Nb2IrPt5 (I4/mmm)

Nb2IrPt5 was built from NbIr3 (Pm-3m) by replacing 83.3% of the Ir by Pt in an ordered pattern.

How was it computed?
We optimised the atoms and lattice with plane-wave r2SCAN in our DFT code, keeping the symmetry. For comparison we relaxed it with the hybrid HSE06 (our DFT code) and PBEsol (our DFT code).

Computing times, on virtual CPUs of a shared AMD EPYC server
Method | k-points | One run
r2SCAN (our DFT code) | 9×9×9 | 91 s on 1 CPU
r2SCAN (VASP) | 9×9×9 | not given
PBEsol (our DFT code) | 9×9×9 | 51 s on 1 CPU
HSE06 (our DFT code) | 7×7×7 | 62 s on 8 CPUs
HISS (our DFT code) | 7×7×7 | 76 s on 8 CPUs
One run is the wall time to compute the 8-atom cell from scratch, at fixed geometry with those k-points, plus any analysis of its bands, orbitals and charges, which differs between methods.

HSE06 tends to make a metal's bands too wide and its moments too large, so a GGA is often nearer to measurement. The density of states is a broadened average over interpolated bands, and can be 20% or more from the value at the Fermi level itself.

Where are the atoms?
The crystal is tetragonal (I4/mmm). Its primitive cell in POSCAR format:
Nb2IrPt5
1.0
3.9367 0 4.0087
0 3.9367 4.0087
0 -3.9367 4.0087
Nb Pt Ir
2 5 1
Direct
0 0 0
0 0.5 0.5
0 0.5 0
0 0 0.5
0.5 0 0
0.5 0.5 0.5
0.5 0 0.5
0.5 0.5 0

What does the calculation predict?
Property | Method and value
Formation energy (eV/atom) | r2SCAN gives −0.585, HSE06 gives −0.664, PBEsol gives −0.559
Volume per atom (Å³) | r2SCAN gives 15.53, HSE06 gives 15.35, PBEsol gives 15.28
Bulk modulus (GPa) | HSE06 gives 291, PBEsol gives 291
Density of states within 0.4 eV of E_F (states/eV per atom) | r2SCAN gives 0.87, HSE06 gives 0.70, PBEsol gives 0.93
Shear modulus (GPa) | HSE06 gives 110, PBEsol gives 116
Debye temperature from elasticity (K) | HSE06 gives 329, PBEsol gives 338

It has no band gap in r2SCAN, and the states at the Fermi level are mainly Nb d and Pt d. It has none in HSE06 or HISS either.

What is known of its stability?
At 0 K, r2SCAN finds no imaginary vibration at the zone centre. Its r2SCAN energy of mixing from NbIr3 and NbPt3 in the Pm-3m structure is −9 meV/atom.